Relaxed structures: In2PSb

Hydrostatic pressure was applied to In2PSb. The atoms and the lattice relaxed at each pressure.

In2PSb (P-4m2), unstable to distortion according to a learned potential, relaxed in r2SCAN (our DFT code):
{"group": "P-4m2", "cell": {"a": 5.477, "c": 3.243}, "sites": [["In", "2g", 0, 0.5, 0.873], ["P", "1b", 0.5, 0.5, 0], ["Sb", "1d", 0, 0, 0.5]]}

In2PSb (P-4m2), unstable to distortion according to a learned potential, relaxed in PBEsol (our DFT code):
{"group": "P-4m2", "cell": {"a": 5.455, "c": 3.168}, "sites": [["In", "2g", 0, 0.5, 0.8952], ["P", "1b", 0.5, 0.5, 0], ["Sb", "1d", 0, 0, 0.5]]}

In2PSb (P-4m2), unstable to distortion according to a learned potential, relaxed in vdW-DF3-opt2 (Quantum ESPRESSO):
{"group": "P-4m2", "cell": {"a": 5.527, "c": 3.209}, "sites": [["In", "2g", 0, 0.5, 0.8858], ["P", "1b", 0.5, 0.5, 0], ["Sb", "1d", 0, 0, 0.5]]}

In2PSb (P-4m2), unstable to distortion according to a learned potential, relaxed in r2SCAN+SOC (our DFT code):
{"group": "P-4m2", "cell": {"a": 5.474, "c": 3.246}, "sites": [["In", "2g", 0, 0.5, 0.8719], ["P", "1b", 0.5, 0.5, 0], ["Sb", "1d", 0, 0, 0.5]]}

In2PSb (P-4m2), unstable to distortion according to a learned potential, relaxed in LDA (CP2K):
{"group": "P-4m2", "cell": {"a": 5.428, "c": 3.149}, "sites": [["In", "2g", 0, 0.5, 0.8804], ["P", "1b", 0.5, 0.5, 0], ["Sb", "1d", 0, 0, 0.5]]}

In2PSb (P-4m2), at 1.5 GPa, relaxed in r2SCAN (our DFT code):
{"group": "P-4m2", "cell": {"a": 5.449, "c": 3.197}, "sites": [["In", "2g", 0, 0.5, 0.8761], ["P", "1b", 0.5, 0.5, 0], ["Sb", "1d", 0, 0, 0.5]]}

In2PSb (P-4m2), at 1.5 GPa, relaxed in PBEsol (our DFT code):
{"group": "P-4m2", "cell": {"a": 5.422, "c": 3.137}, "sites": [["In", "2g", 0, 0.5, 0.8953], ["P", "1b", 0.5, 0.5, 0], ["Sb", "1d", 0, 0, 0.5]]}

In2PSb (P-4m2), at 1.5 GPa, relaxed in vdW-DF3-opt2 (Quantum ESPRESSO):
{"group": "P-4m2", "cell": {"a": 5.488, "c": 3.174}, "sites": [["In", "2g", 0, 0.5, 0.8875], ["P", "1b", 0.5, 0.5, 0], ["Sb", "1d", 0, 0, 0.5]]}

In2PSb (P-4m2), at 1.5 GPa, relaxed in r2SCAN+SOC (our DFT code):
{"group": "P-4m2", "cell": {"a": 5.447, "c": 3.199}, "sites": [["In", "2g", 0, 0.5, 0.8747], ["P", "1b", 0.5, 0.5, 0], ["Sb", "1d", 0, 0, 0.5]]}

In2PSb (P-4m2), at 1.5 GPa, relaxed in LDA (CP2K):
{"group": "P-4m2", "cell": {"a": 5.398, "c": 3.117}, "sites": [["In", "2g", 0, 0.5, 0.8798], ["P", "1b", 0.5, 0.5, 0], ["Sb", "1d", 0, 0, 0.5]]}

In2PSb (P-4m2), at 3 GPa, relaxed in r2SCAN (our DFT code):
{"group": "P-4m2", "cell": {"a": 5.422, "c": 3.162}, "sites": [["In", "2g", 0, 0.5, 0.8778], ["P", "1b", 0.5, 0.5, 0], ["Sb", "1d", 0, 0, 0.5]]}

In2PSb (P-4m2), at 3 GPa, relaxed in PBEsol (our DFT code):
{"group": "P-4m2", "cell": {"a": 5.392, "c": 3.109}, "sites": [["In", "2g", 0, 0.5, 0.8945], ["P", "1b", 0.5, 0.5, 0], ["Sb", "1d", 0, 0, 0.5]]}

In2PSb (P-4m2), at 3 GPa, relaxed in vdW-DF3-opt2 (Quantum ESPRESSO):
{"group": "P-4m2", "cell": {"a": 5.453, "c": 3.143}, "sites": [["In", "2g", 0, 0.5, 0.8877], ["P", "1b", 0.5, 0.5, 0], ["Sb", "1d", 0, 0, 0.5]]}

In2PSb (P-4m2), at 3 GPa, relaxed in r2SCAN+SOC (our DFT code):
{"group": "P-4m2", "cell": {"a": 5.419, "c": 3.163}, "sites": [["In", "2g", 0, 0.5, 0.8762], ["P", "1b", 0.5, 0.5, 0], ["Sb", "1d", 0, 0, 0.5]]}

In2PSb (P-4m2), at 3 GPa, relaxed in LDA (CP2K):
{"group": "P-4m2", "cell": {"a": 5.37, "c": 3.089}, "sites": [["In", "2g", 0, 0.5, 0.8797], ["P", "1b", 0.5, 0.5, 0], ["Sb", "1d", 0, 0, 0.5]]}

In2PSb (P-4m2), at 4.5 GPa, relaxed in r2SCAN (our DFT code):
{"group": "P-4m2", "cell": {"a": 5.394, "c": 3.133}, "sites": [["In", "2g", 0, 0.5, 0.8793], ["P", "1b", 0.5, 0.5, 0], ["Sb", "1d", 0, 0, 0.5]]}

In2PSb (P-4m2), at 4.5 GPa, relaxed in PBEsol (our DFT code):
{"group": "P-4m2", "cell": {"a": 5.364, "c": 3.085}, "sites": [["In", "2g", 0, 0.5, 0.8936], ["P", "1b", 0.5, 0.5, 0], ["Sb", "1d", 0, 0, 0.5]]}

In2PSb (P-4m2), at 4.5 GPa, relaxed in vdW-DF3-opt2 (Quantum ESPRESSO):
{"group": "P-4m2", "cell": {"a": 5.422, "c": 3.116}, "sites": [["In", "2g", 0, 0.5, 0.8875], ["P", "1b", 0.5, 0.5, 0], ["Sb", "1d", 0, 0, 0.5]]}

In2PSb (P-4m2), at 4.5 GPa, relaxed in r2SCAN+SOC (our DFT code):
{"group": "P-4m2", "cell": {"a": 5.393, "c": 3.134}, "sites": [["In", "2g", 0, 0.5, 0.8771], ["P", "1b", 0.5, 0.5, 0], ["Sb", "1d", 0, 0, 0.5]]}

In2PSb (P-4m2), at 4.5 GPa, relaxed in LDA (CP2K):
{"group": "P-4m2", "cell": {"a": 5.344, "c": 3.065}, "sites": [["In", "2g", 0, 0.5, 0.8785], ["P", "1b", 0.5, 0.5, 0], ["Sb", "1d", 0, 0, 0.5]]}

In2PSb (P-4m2), at 6 GPa, relaxed in r2SCAN (our DFT code):
{"group": "P-4m2", "cell": {"a": 5.369, "c": 3.107}, "sites": [["In", "2g", 0, 0.5, 0.8789], ["P", "1b", 0.5, 0.5, 0], ["Sb", "1d", 0, 0, 0.5]]}

In2PSb (P-4m2), at 6 GPa, relaxed in PBEsol (our DFT code):
{"group": "P-4m2", "cell": {"a": 5.338, "c": 3.063}, "sites": [["In", "2g", 0, 0.5, 0.8928], ["P", "1b", 0.5, 0.5, 0], ["Sb", "1d", 0, 0, 0.5]]}

In2PSb (P-4m2), at 6 GPa, relaxed in vdW-DF3-opt2 (Quantum ESPRESSO):
{"group": "P-4m2", "cell": {"a": 5.393, "c": 3.092}, "sites": [["In", "2g", 0, 0.5, 0.887], ["P", "1b", 0.5, 0.5, 0], ["Sb", "1d", 0, 0, 0.5]]}

In2PSb (P-4m2), at 6 GPa, relaxed in r2SCAN+SOC (our DFT code):
{"group": "P-4m2", "cell": {"a": 5.367, "c": 3.108}, "sites": [["In", "2g", 0, 0.5, 0.8776], ["P", "1b", 0.5, 0.5, 0], ["Sb", "1d", 0, 0, 0.5]]}

In2PSb (P-4m2), at 6 GPa, relaxed in LDA (CP2K):
{"group": "P-4m2", "cell": {"a": 5.319, "c": 3.043}, "sites": [["In", "2g", 0, 0.5, 0.8778], ["P", "1b", 0.5, 0.5, 0], ["Sb", "1d", 0, 0, 0.5]]}
